Computed properties of Ti2Ta2Ru3Cu (R3m)

The starting structure is that of TiTaRu2 (Fm-3m), with 1/4 of the Ru replaced by Cu in one ordered arrangement.

Structure relaxed by r2SCAN in our DFT code. Also run on that structure: the hybrid HSE06 (our DFT code). Relaxed separately: PBEsol (our DFT code) and the machine-learned potential MACE-MPA-0.

Computing times, on virtual CPUs of a shared AMD EPYC server
Method | k-points | One run
r2SCAN (our DFT code) | 9×9×9 | 91 s on 2 CPUs
r2SCAN (VASP) | 9×9×9 | not given
PBEsol (our DFT code) | 9×9×9 | 96 s on 1 CPU
r2SCAN+D3(BJ)-ATM (our DFT code) | 9×9×9 | 85 s on 1 CPU
HSE06 (our DFT code) | 9×9×9 | 71 s on 16 CPUs
MACE-MPA-0 | n/a | under 1 s on 1 CPU
One run is the wall time to compute the 8-atom cell from scratch, at fixed geometry with those k-points, plus any analysis of its bands, orbitals and charges, which differs between methods.

HSE06 tends to make a metal's bands too wide and its moments too large, so a GGA is often nearer to measurement. The density of states is a broadened average over interpolated bands, and can be 20% or more from the value at the Fermi level itself.

data_Ti2Ta2Ru3Cu
_symmetry_space_group_name_H-M 'R3m'
_symmetry_Int_Tables_number 160
_cell_length_a 4.391
_cell_length_b 4.391
_cell_length_c 21.584
_cell_angle_alpha 90
_cell_angle_beta 90
_cell_angle_gamma 120
loop_
_atom_site_label
_atom_site_fract_x
_atom_site_fract_y
_atom_site_fract_z
Ti1 0 0 0.2507
Ti2 0 0 0.7494
Cu1 0 0 0.3767
Ru1 0 0 0.1241
Ru2 0 0 0.8746
Ru3 0 0 0.6249
Ta1 0 0 0.9994
Ta2 0 0 0.5003

Property | r2SCAN | HSE06 | PBEsol | MACE-MPA-0
Formation energy (eV/atom) | −0.444 | n/a | −0.380 | −0.381
Volume per atom (Å³) | 15.01 | n/a | 14.76 | 15.17
Bulk modulus (GPa) | n/a | n/a | 232 | 187
Density of states at E_F (states/eV per atom) | 0.54 | 0.37 | 0.63 | n/a
Shear modulus (GPa) | n/a | n/a | 55 | 24
Debye temperature from elasticity (K) | n/a | n/a | 300 | 201
Highest phonon at Γ (cm⁻¹) | n/a | n/a | 245 | 239

It has no band gap in r2SCAN, and the states at the Fermi level are mainly Ti d, Ta d and Ru d. It has none in HSE06 either.

At 0 K, PBEsol finds no imaginary vibration at the zone centre.